Relaxed structures: Cr2Mn3Al

Superlattices of Cr2Mn3Al and Cr2Mn3In were built with (001) interfaces. Each has n planes of Al and then n of In, and n was varied. Each stands free: its atoms and lattice relaxed, so the two kinds of layer share one in-plane lattice. The two pure crystals are given unstrained, in the same structure.

Cr2Mn3Al (P4/mmm), relaxed in PBEsol (GPAW):
{"group": "P4/mmm", "cell": {"a": 2.803, "c": 8.525}, "sites": [["Al", "1b", 0, 0, 0.5], ["Cr", "2g", 0, 0, 0.1678], ["Mn", "1c", 0.5, 0.5, 0], ["Mn", "2h", 0.5, 0.5, 0.3161]]}

Cr2Mn3Al (P4/mmm), relaxed in optB86b-vdW (VASP):
{"group": "P4/mmm", "cell": {"a": 2.807, "c": 8.545}, "sites": [["Al", "1b", 0, 0, 0.5], ["Cr", "2g", 0, 0, 0.168], ["Mn", "1c", 0.5, 0.5, 0], ["Mn", "2h", 0.5, 0.5, 0.3152]]}

Cr2Mn3Al (P4/mmm), relaxed in SOGGA (VASP):
{"group": "P4/mmm", "cell": {"a": 2.791, "c": 8.49}, "sites": [["Al", "1b", 0, 0, 0.5], ["Cr", "2g", 0, 0, 0.1676], ["Mn", "1c", 0.5, 0.5, 0], ["Mn", "2h", 0.5, 0.5, 0.3159]]}

Cr4Mn6AlIn (P4/mmm), 1 + 1 superlattice, relaxed in PBEsol (GPAW):
{"group": "P4/mmm", "cell": {"a": 2.815, "c": 17.68}, "sites": [["Al", "1b", 0, 0, 0.5], ["Cr", "2g", 0, 0, 0.1789], ["Cr", "2g", 0, 0, 0.3401], ["In", "1a", 0, 0, 0], ["Mn", "2h", 0.5, 0.5, 0.1097], ["Mn", "2h", 0.5, 0.5, 0.2598], ["Mn", "2h", 0.5, 0.5, 0.412]]}

Cr4Mn6AlIn (P4/mmm), 1 + 1 superlattice, relaxed in optB86b-vdW (VASP):
{"group": "P4/mmm", "cell": {"a": 2.821, "c": 17.746}, "sites": [["Al", "1b", 0, 0, 0.5], ["Cr", "2g", 0, 0, 0.1792], ["Cr", "2g", 0, 0, 0.3405], ["In", "1a", 0, 0, 0], ["Mn", "2h", 0.5, 0.5, 0.1109], ["Mn", "2h", 0.5, 0.5, 0.2603], ["Mn", "2h", 0.5, 0.5, 0.4117]]}

Cr4Mn6AlIn (P4/mmm), 1 + 1 superlattice, relaxed in SOGGA (VASP):
{"group": "P4/mmm", "cell": {"a": 2.804, "c": 17.608}, "sites": [["Al", "1b", 0, 0, 0.5], ["Cr", "2g", 0, 0, 0.1789], ["Cr", "2g", 0, 0, 0.3401], ["In", "1a", 0, 0, 0], ["Mn", "2h", 0.5, 0.5, 0.1097], ["Mn", "2h", 0.5, 0.5, 0.2598], ["Mn", "2h", 0.5, 0.5, 0.4119]]}

Cr2Mn3In (P4/mmm), relaxed in PBEsol (GPAW):
{"group": "P4/mmm", "cell": {"a": 2.831, "c": 9.125}, "sites": [["Cr", "2g", 0, 0, 0.156], ["In", "1b", 0, 0, 0.5], ["Mn", "1c", 0.5, 0.5, 0], ["Mn", "2h", 0.5, 0.5, 0.2896]]}

Cr2Mn3In (P4/mmm), relaxed in optB86b-vdW (VASP):
{"group": "P4/mmm", "cell": {"a": 2.84, "c": 9.167}, "sites": [["Cr", "2g", 0, 0, 0.1558], ["In", "1b", 0, 0, 0.5], ["Mn", "1c", 0.5, 0.5, 0], ["Mn", "2h", 0.5, 0.5, 0.2877]]}

Cr2Mn3In (P4/mmm), relaxed in SOGGA (VASP):
{"group": "P4/mmm", "cell": {"a": 2.821, "c": 9.086}, "sites": [["Cr", "2g", 0, 0, 0.1559], ["In", "1b", 0, 0, 0.5], ["Mn", "1c", 0.5, 0.5, 0], ["Mn", "2h", 0.5, 0.5, 0.2894]]}
